Relaxed structures: Sc4Sb3Se

In Sc4Sb3Se, every Sb atom was replaced by As or Nb. Each began in the structure of Sc4Sb3Se, and the atoms and the lattice relaxed within its symmetry.

Sc4Sb3Se (Cmmm), relaxed in rev-vdW-DF2 (VASP):
{"group": "Cmmm", "cell": {"a": 8.157, "b": 11.508, "c": 4.065}, "sites": [["Sb", "2c", 0, 0.5, 0.5], ["Sb", "4e", 0.25, 0.25, 0], ["Sc", "4g", 0.2427, 0, 0], ["Sc", "4j", 0, 0.2455, 0.5], ["Se", "2d", 0, 0, 0.5]]}

Sc4Sb3Se (Cmmm), relaxed in r2SCAN+SOC (our DFT code):
{"group": "Cmmm", "cell": {"a": 8.191, "b": 11.563, "c": 4.086}, "sites": [["Sb", "2c", 0, 0.5, 0.5], ["Sb", "4e", 0.25, 0.25, 0], ["Sc", "4g", 0.2445, 0, 0], ["Sc", "4j", 0, 0.2464, 0.5], ["Se", "2d", 0, 0, 0.5]]}

Sc4Sb3Se (Cmmm), relaxed in OFR2 (VASP):
{"group": "Cmmm", "cell": {"a": 8.128, "b": 11.469, "c": 4.052}, "sites": [["Sb", "2c", 0, 0.5, 0.5], ["Sb", "4e", 0.25, 0.25, 0], ["Sc", "4g", 0.2436, 0, 0], ["Sc", "4j", 0, 0.246, 0.5], ["Se", "2d", 0, 0, 0.5]]}

Sc4Sb3Se (Cmmm), relaxed in HISS (our DFT code):
{"group": "Cmmm", "cell": {"a": 8.159, "b": 11.536, "c": 4.073}, "sites": [["Sb", "2c", 0, 0.5, 0.5], ["Sb", "4e", 0.25, 0.25, 0], ["Sc", "4g", 0.2459, 0, 0], ["Sc", "4j", 0, 0.247, 0.5], ["Se", "2d", 0, 0, 0.5]]}

Sc4As3Se (Cmmm), relaxed in rev-vdW-DF2 (VASP):
{"group": "Cmmm", "cell": {"a": 7.719, "b": 10.899, "c": 3.853}, "sites": [["As", "2c", 0, 0.5, 0.5], ["As", "4e", 0.25, 0.25, 0], ["Sc", "4g", 0.243, 0.5, 0], ["Sc", "4j", 0, 0.2529, 0.5], ["Se", "2d", 0, 0, 0.5]]}

Sc4As3Se (Cmmm), relaxed in r2SCAN+SOC (our DFT code):
{"group": "Cmmm", "cell": {"a": 7.744, "b": 10.934, "c": 3.866}, "sites": [["As", "2c", 0, 0.5, 0.5], ["As", "4e", 0.25, 0.25, 0], ["Sc", "4g", 0.2422, 0.5, 0], ["Sc", "4j", 0, 0.2533, 0.5], ["Se", "2d", 0, 0, 0.5]]}

Sc4As3Se (Cmmm), relaxed in OFR2 (VASP):
{"group": "Cmmm", "cell": {"a": 7.691, "b": 10.859, "c": 3.84}, "sites": [["As", "2c", 0, 0.5, 0.5], ["As", "4e", 0.25, 0.25, 0], ["Sc", "4g", 0.2426, 0.5, 0], ["Sc", "4j", 0, 0.2531, 0.5], ["Se", "2d", 0, 0, 0.5]]}

Sc4Nb3Se (Cmmm), unstable to distortion according to a learned potential, relaxed in PBEsol (our DFT code):
{"group": "Cmmm", "cell": {"a": 9.702, "b": 11.059, "c": 3.025}, "sites": [["Nb", "2c", 0, 0.5, 0.5], ["Nb", "4e", 0.25, 0.25, 0], ["Sc", "4g", 0.2254, 0, 0], ["Sc", "4j", 0, 0.2316, 0.5], ["Se", "2d", 0, 0, 0.5]]}

Sc4Nb3Se (Cmmm), unstable to distortion according to a learned potential, relaxed in rev-vdW-DF2 (VASP):
{"group": "Cmmm", "cell": {"a": 9.756, "b": 11.145, "c": 3.056}, "sites": [["Nb", "2c", 0, 0.5, 0.5], ["Nb", "4e", 0.25, 0.25, 0], ["Sc", "4g", 0.2265, 0, 0], ["Sc", "4j", 0, 0.2322, 0.5], ["Se", "2d", 0, 0, 0.5]]}

Sc4Nb3Se (Cmmm), unstable to distortion according to a learned potential, relaxed in r2SCAN+SOC (our DFT code):
{"group": "Cmmm", "cell": {"a": 9.815, "b": 11.166, "c": 3.08}, "sites": [["Nb", "2c", 0, 0.5, 0.5], ["Nb", "4e", 0.25, 0.25, 0], ["Sc", "4g", 0.2239, 0, 0], ["Sc", "4j", 0, 0.2315, 0.5], ["Se", "2d", 0, 0, 0.5]]}

Sc4Nb3Se (Cmmm), unstable to distortion according to a learned potential, relaxed in OFR2 (VASP):
{"group": "Cmmm", "cell": {"a": 9.751, "b": 11.12, "c": 3.057}, "sites": [["Nb", "2c", 0, 0.5, 0.5], ["Nb", "4e", 0.25, 0.25, 0], ["Sc", "4g", 0.2249, 0, 0], ["Sc", "4j", 0, 0.2318, 0.5], ["Se", "2d", 0, 0, 0.5]]}

Sc4Nb3Se (Cmmm), unstable to distortion according to a learned potential, relaxed in HISS (our DFT code):
{"group": "Cmmm", "cell": {"a": 9.814, "b": 11.112, "c": 3.1}, "sites": [["Nb", "2c", 0, 0.5, 0.5], ["Nb", "4e", 0.25, 0.25, 0], ["Sc", "4g", 0.2233, 0, 0], ["Sc", "4j", 0, 0.2326, 0.5], ["Se", "2d", 0, 0, 0.5]]}

Sc4Nb3Se (Cmmm), unstable to distortion according to a learned potential, relaxed in HSE06 (our DFT code):
{"group": "Cmmm", "cell": {"a": 9.788, "b": 11.161, "c": 3.082}, "sites": [["Nb", "2c", 0, 0.5, 0.5], ["Nb", "4e", 0.25, 0.25, 0], ["Sc", "4g", 0.2248, 0, 0], ["Sc", "4j", 0, 0.231, 0.5], ["Se", "2d", 0, 0, 0.5]]}

Sc4As3Se (Cmmm), held on the lattice of Sc4Sb3Se, relaxed in r2SCAN (our DFT code):
{"group": "Cmmm", "cell": {"a": 8.195, "b": 11.564, "c": 4.086}, "sites": [["As", "2c", 0, 0.5, 0.5], ["As", "4e", 0.25, 0.25, 0], ["Sc", "4g", 0.2379, 0.5, 0], ["Sc", "4j", 0, 0.2548, 0.5], ["Se", "2d", 0, 0, 0.5]]}

Sc4As3Se (Cmmm), held on the lattice of Sc4Sb3Se, relaxed in PBEsol (our DFT code):
{"group": "Cmmm", "cell": {"a": 8.09, "b": 11.412, "c": 4.031}, "sites": [["As", "2c", 0, 0.5, 0.5], ["As", "4e", 0.25, 0.25, 0], ["Sc", "4g", 0.2394, 0.5, 0], ["Sc", "4j", 0, 0.2542, 0.5], ["Se", "2d", 0, 0, 0.5]]}

Sc4As3Se (Cmmm), held on the lattice of Sc4Sb3Se, relaxed in rev-vdW-DF2 (VASP):
{"group": "Cmmm", "cell": {"a": 8.157, "b": 11.508, "c": 4.065}, "sites": [["As", "2c", 0, 0.5, 0.5], ["As", "4e", 0.25, 0.25, 0], ["Sc", "4g", 0.2392, 0.5, 0], ["Sc", "4j", 0, 0.2543, 0.5], ["Se", "2d", 0, 0, 0.5]]}

Sc4As3Se (Cmmm), held on the lattice of Sc4Sb3Se, relaxed in r2SCAN+SOC (our DFT code):
{"group": "Cmmm", "cell": {"a": 8.192, "b": 11.563, "c": 4.086}, "sites": [["As", "2c", 0, 0.5, 0.5], ["As", "4e", 0.25, 0.25, 0], ["Sc", "4g", 0.238, 0.5, 0], ["Sc", "4j", 0, 0.2548, 0.5], ["Se", "2d", 0, 0, 0.5]]}

Sc4As3Se (Cmmm), held on the lattice of Sc4Sb3Se, relaxed in OFR2 (VASP):
{"group": "Cmmm", "cell": {"a": 8.128, "b": 11.469, "c": 4.053}, "sites": [["As", "2c", 0, 0.5, 0.5], ["As", "4e", 0.25, 0.25, 0], ["Sc", "4g", 0.2387, 0.5, 0], ["Sc", "4j", 0, 0.2548, 0.5], ["Se", "2d", 0, 0, 0.5]]}

Sc4As3Se (Cmmm), held on the lattice of Sc4Sb3Se, relaxed in HSE06 (our DFT code):
{"group": "Cmmm", "cell": {"a": 8.164, "b": 11.539, "c": 4.073}, "sites": [["As", "2c", 0, 0.5, 0.5], ["As", "4e", 0.25, 0.25, 0], ["Sc", "4g", 0.238, 0.5, 0], ["Sc", "4j", 0, 0.255, 0.5], ["Se", "2d", 0, 0, 0.5]]}
